Crystal record: AgCu2 (P3112)

The starting structure is a calculated one from the Open Quantum Materials Database.

r2SCAN: meta-GGA DFT (our DFT code), gave the structure
PBEsol: plane-wave DFT (our DFT code), relaxed for itself
MACE-MPA-0: machine-learned potential, relaxed for itself

Computing times, on virtual CPUs of a shared AMD EPYC server
Method | k-points | One run
r2SCAN (our DFT code) | 7×7×5 | 79 s on 1 CPU
r2SCAN (VASP) | 7×7×5 | not given
PBEsol (our DFT code) | 7×7×5 | 46 s on 1 CPU
r2SCAN+SOC (our DFT code) | 7×7×5 | 78 s on 2 CPUs
mBEEF (VASP) | 7×7×5 | not given
HSE06 (our DFT code) | 7×7×5 | 80 s on 6 CPUs
HSEsol (our DFT code) | 7×7×5 | 85 s on 6 CPUs
MACE-MPA-0 | n/a | under 1 s on 1 CPU
One run is the wall time to compute the 9-atom cell from scratch, at fixed geometry with those k-points, plus any analysis of its bands, orbitals and charges, which differs between methods.

The density of states is a broadened average over interpolated bands, and can be 20% or more from the value at the Fermi level itself.

The crystal is trigonal (P3112). Its primitive cell in fractional coordinates:
a, b, c = 4.624, 4.624, 6.536 Å; α, β, γ = 90°, 90°, 120°
Cu 0.1079 0.8921 0.3333
Cu 0.1079 0.2158 0.6667
Cu 0.7842 0.8921 0
Cu 0.7821 0.2179 0.3333
Cu 0.7821 0.5643 0.6667
Cu 0.4357 0.2179 0
Ag 0.4529 0.5471 0.3333
Ag 0.4529 0.9058 0.6667
Ag 0.0942 0.5471 0

Property | Method and value
Formation energy (eV/atom) | r2SCAN gives 0.117, PBEsol gives 0.097, MACE-MPA-0 gives 0.100
Volume per atom (Å³) | r2SCAN gives 13.45, PBEsol gives 13.18, MACE-MPA-0 gives 14.12
Bulk modulus (GPa) | PBEsol gives 148, MACE-MPA-0 gives 112
Density of states at E_F (states/eV per atom) | r2SCAN gives 0.24, PBEsol gives 0.25
Highest phonon at Γ (cm⁻¹) | PBEsol gives 213, MACE-MPA-0 gives 188

It has no band gap in r2SCAN. It has none in HSE06 or HSEsol either.

At 0 K, PBEsol finds no imaginary vibration at the zone centre. In r2SCAN it is unstable against its elements.